Relaxed structures: HfTiTe4

One point defect at a time was put into HfTiTe4: Ti-on-Te antisite (next to 3 Hf); Hf vacancy; O interstitial. The perfect cell has 24 atoms. Its lattice was held, and the atoms relaxed.

A neutral Ti-on-Te antisite (next to 3 Hf) in HfTiTe4 (P-3m1), 24-atom cell, relaxed in PBE+D3(BJ):
{"group": "P3m1", "cell": {"a": 7.585, "c": 12.93}, "sites": [["Hf", "1c", "2/3", "1/3", 0.503], ["Hf", "3d", 0.1588, 0.3177, 0.5067], ["Te", "1a", 0, 0, 0.1239], ["Te", "1b", "1/3", "2/3", 0.372], ["Te", "1b", "1/3", "2/3", 0.8632], ["Te", "3d", 0.3237, 0.1618, 0.8566], ["Te", "3d", 0.334, 0.167, 0.3609], ["Te", "3d", 0.5002, 0.0004, 0.6466], ["Te", "3d", 0.5022, 0.0043, 0.1215], ["Ti", "1a", 0, 0, 0.6954], ["Ti", "1c", "2/3", "1/3", 0.9872], ["Ti", "3d", 0.1671, 0.3342, 0.9929]]}

A neutral Hf vacancy in HfTiTe4 (P-3m1), 24-atom cell, relaxed in PBE+D3(BJ):
{"group": "P-3m1", "cell": {"a": 7.585, "c": 12.93}, "sites": [["Hf", "3f", 0, 0.5, 0.5], ["Te", "2d", "1/3", "2/3", 0.1338], ["Te", "2d", "1/3", "2/3", 0.6427], ["Te", "6i", 0.1617, 0.3235, 0.3635], ["Te", "6i", 0.1667, 0.3334, 0.8696], ["Ti", "1a", 0, 0, 0], ["Ti", "3e", 0, 0.5, 0]]}

A neutral O interstitial in HfTiTe4 (P-3m1), 24-atom cell, relaxed in PBE+D3(BJ):
25
Lattice="-3.7927 0 6.5692 -3.7927 0 -6.5692 0 -12.9302 0" pbc="T T T"
Te -3.594 -4.661 -4.494
Te -3.684 -11.216 -4.442
Ti -5.573 -12.927 -3.352
Hf -5.573 -6.234 -3.352
Te -3.662 -1.66 -2.256
Te -3.899 -8.185 -2.213
Te -1.768 -11.303 -1.169
Te -5.565 -11.248 -1.159
Te -1.852 -4.562 -1.12
Te -5.601 -4.473 -1.07
Hf -3.769 -6.352 -0.014
Ti -7.415 -0.005 -0.036
Ti -3.749 -0.025 -0.025
Te -5.57 -1.709 1.026
Te -1.774 -1.66 1.015
Te -5.641 -8.241 1.067
Te -1.929 -8.185 1.198
Te -3.675 -11.248 2.114
Te -3.77 -4.473 2.101
Ti -5.573 -0.005 3.155
Hf -5.462 -6.537 3.365
O -3.517 -6.681 4.22
Te -3.688 -1.665 4.319
Te -4.248 -8.906 4.642
Hf -3.748 -6.537 6.332
